Orthorhombic Cd5BeS4Se2 from first principles

This crystal was built from Cd5ZnS4Se2 (Pmm2; itself made from CdS by substitution) by replacing Zn by Be.

r2SCAN: meta-GGA DFT (our DFT code), gave the structure
HSE06: hybrid DFT (our DFT code), at the r2SCAN geometry
PBEsol: plane-wave DFT (our DFT code), relaxed for itself
SevenNet-0: machine-learned potential, relaxed for itself

Computing times, on virtual CPUs of a shared AMD EPYC server
Method | k-points | One run
r2SCAN (our DFT code) | 6×2×4 | 2.1 min on 1 CPU
PBEsol (our DFT code) | 6×2×4 | 54 s on 1 CPU
SCAN (GPAW) | 6×2×4 | not given
HSE06 (our DFT code) | 3×1×2 | 64 s on 1 CPU
SevenNet-0 | n/a | under 1 s on 1 CPU
One run is the wall time to compute the 12-atom cell from scratch, at fixed geometry with those k-points, plus any analysis of its bands, orbitals and charges, which differs between methods.

The formation energy's elemental references include the S8 molecule.

The crystal is orthorhombic (Pmm2). Its primitive cell in extended XYZ format, in Å:
12
Lattice="4.0493 0 0 0 12.3791 0 0 0 5.8277" pbc="T T T"
S 2.025 10.276 1.562
S 0 0 4.479
S 2.025 2.103 1.562
S 2.025 6.19 1.049
Be 0 6.19 5.783
Se 0 8.004 4.489
Se 0 4.375 4.489
Cd 0 2.115 0.044
Cd 2.025 4.326 2.792
Cd 2.025 8.054 2.792
Cd 0 10.264 0.044
Cd 2.025 0 2.969

Be has 2 S at 2.30 and 2 Se at 2.23 Å.

At 0 K, r2SCAN finds no imaginary vibration at the zone centre.

Property | Method and value
Band gap (eV) | r2SCAN gives 1.57, HSE06 gives 2.09, PBEsol gives 1.04
Formation energy (eV/atom) | r2SCAN gives −0.808, PBEsol gives −0.636, SevenNet-0 gives −0.637
Volume per atom (Å³) | r2SCAN gives 24.34, PBEsol gives 23.70, SevenNet-0 gives 25.06
Mean static permittivity | r2SCAN gives 10.1
Bulk modulus (GPa) | PBEsol gives 61, SevenNet-0 gives 52
Harmonic-mean electron mass (m_e) | r2SCAN gives 0.161, PBEsol gives 0.125

In r2SCAN the gap is direct; the valence edge is mainly Se p and S p; the conduction edge is mainly Cd s and S s.